Relaxed structures: RhPd2In4

One point defect at a time was put into RhPd2In4: In-on-Rh antisite; Pd-on-In antisite; C interstitial. The perfect cell has 28 atoms. Its lattice was held, and the atoms relaxed.

A neutral In-on-Rh antisite in RhPd2In4 (I4/mmm), 28-atom cell, relaxed in r2SCAN:
{"group": "I4/mmm", "cell": {"a": 9.014, "c": 13.151}, "sites": [["In", "2a", 0, 0, 0], ["In", "16n", 0, 0.2452, 0.3742], ["In", "16n", 0, 0.266, 0.1259], ["Pd", "8f", 0.25, 0.25, 0.25], ["Pd", "8h", 0.2499, 0.2499, 0.5], ["Rh", "2b", 0, 0, 0.5], ["Rh", "4d", 0, 0.5, 0.25]]}

A neutral In-on-Rh antisite in RhPd2In4 (I4/mmm), 28-atom cell, relaxed in PBEsol:
{"group": "I4/mmm", "cell": {"a": 8.956, "c": 13.092}, "sites": [["In", "2a", 0, 0, 0], ["In", "16n", 0, 0.2452, 0.3739], ["In", "16n", 0, 0.2658, 0.1255], ["Pd", "8f", 0.25, 0.25, 0.25], ["Pd", "8h", 0.249, 0.249, 0.5], ["Rh", "2b", 0, 0, 0.5], ["Rh", "4d", 0, 0.5, 0.25]]}

A neutral Pd-on-In antisite in RhPd2In4 (I4/mmm), 28-atom cell, relaxed in r2SCAN:
{"group": "C2/m", "cell": {"a": 15.944, "b": 9.014, "c": 9.014, "beta": 124.43}, "sites": [["In", "2b", 0, 0.5, 0], ["In", "2c", 0, 0, 0.5], ["In", "2d", 0, 0.5, 0.5], ["In", "4e", 0.25, 0.25, 0], ["In", "4f", 0.25, 0.25, 0.5], ["In", "4i", 0.2357, 0, 0.2324], ["In", "4i", 0.2497, 0, 0.7564], ["In", "8j", 0.003, 0.2314, 0.7639], ["Pd", "2a", 0, 0, 0], ["Pd", "8j", 0.1227, 0.2526, 0.626], ["Pd", "8j", 0.1272, 0.2578, 0.128], ["Rh", "4i", 0.127, 0.5, 0.8668], ["Rh", "4i", 0.1312, 0, 0.3961]]}

A neutral Pd-on-In antisite in RhPd2In4 (I4/mmm), 28-atom cell, relaxed in PBEsol:
{"group": "C2/m", "cell": {"a": 15.862, "b": 8.956, "c": 8.956, "beta": 124.38}, "sites": [["In", "2b", 0, 0.5, 0], ["In", "2c", 0, 0, 0.5], ["In", "2d", 0, 0.5, 0.5], ["In", "4e", 0.25, 0.25, 0], ["In", "4f", 0.25, 0.25, 0.5], ["In", "4i", 0.2358, 0, 0.2319], ["In", "4i", 0.2495, 0, 0.7565], ["In", "8j", 0.0035, 0.231, 0.7643], ["Pd", "2a", 0, 0, 0], ["Pd", "8j", 0.1228, 0.2527, 0.6254], ["Pd", "8j", 0.1271, 0.2574, 0.1284], ["Rh", "4i", 0.1266, 0.5, 0.8669], ["Rh", "4i", 0.131, 0, 0.3952]]}

A neutral C interstitial in RhPd2In4 (I4/mmm), 28-atom cell, relaxed in r2SCAN:
{"group": "I4/mmm", "cell": {"a": 9.014, "c": 13.151}, "sites": [["C", "2b", 0, 0, 0.5], ["In", "16n", 0, 0.2453, 0.3775], ["In", "16n", 0, 0.2513, 0.1253], ["Pd", "8f", 0.25, 0.25, 0.25], ["Pd", "8h", 0.2448, 0.2448, 0], ["Rh", "4c", 0, 0.5, 0], ["Rh", "4e", 0, 0, 0.2438]]}

A neutral C interstitial in RhPd2In4 (I4/mmm), 28-atom cell, relaxed in PBEsol:
{"group": "I4/mmm", "cell": {"a": 8.956, "c": 13.092}, "sites": [["C", "2b", 0, 0, 0.5], ["In", "16n", 0, 0.2458, 0.3773], ["In", "16n", 0, 0.251, 0.1252], ["Pd", "8f", 0.25, 0.25, 0.25], ["Pd", "8h", 0.2456, 0.2456, 0], ["Rh", "4c", 0, 0.5, 0], ["Rh", "4e", 0, 0, 0.2447]]}

A neutral C interstitial in RhPd2In4 (I4/mmm), 28-atom cell, relaxed in r2SCAN+SOC:
{"group": "I4/mmm", "cell": {"a": 9.007, "c": 13.16}, "sites": [["C", "2b", 0, 0, 0.5], ["In", "16n", 0, 0.2453, 0.3775], ["In", "16n", 0, 0.2512, 0.1253], ["Pd", "8f", 0.25, 0.25, 0.25], ["Pd", "8h", 0.2448, 0.2448, 0], ["Rh", "4c", 0, 0.5, 0], ["Rh", "4e", 0, 0, 0.2438]]}
